Relaxed structures: PbTi2SnO6

In PbTi2SnO6, every Pb atom was replaced by Ca, Sr or Ba. Each began in the structure of PbTi2SnO6, and the atoms and the lattice relaxed within its symmetry.

CaTi2SnO6 (P4/mmm), unstable to distortion according to a learned potential, relaxed in PBEsol (VASP):
{"group": "P4/mmm", "cell": {"a": 5.478, "c": 3.875}, "sites": [["Ca", "1c", 0.5, 0.5, 0], ["O", "2f", 0, 0.5, 0], ["O", "4k", 0.2545, 0.2545, 0.5], ["Sn", "1a", 0, 0, 0], ["Ti", "2e", 0, 0.5, 0.5]]}

BaTi2SnO6 (P4/mmm), unstable to distortion according to a learned potential, relaxed in PBEsol (VASP):
{"group": "P4/mmm", "cell": {"a": 5.577, "c": 3.944}, "sites": [["Ba", "1c", 0.5, 0.5, 0], ["O", "2f", 0, 0.5, 0], ["O", "4k", 0.2476, 0.2476, 0.5], ["Sn", "1a", 0, 0, 0], ["Ti", "2e", 0, 0.5, 0.5]]}

CaTi2SnO6 (P4/mmm), held on the lattice of PbTi2SnO6, relaxed in PBEsol (VASP):
{"group": "P4/mmm", "cell": {"a": 5.532, "c": 3.911}, "sites": [["Ca", "1c", 0.5, 0.5, 0], ["O", "2f", 0, 0.5, 0], ["O", "4k", 0.2542, 0.2542, 0.5], ["Sn", "1a", 0, 0, 0], ["Ti", "2e", 0, 0.5, 0.5]]}
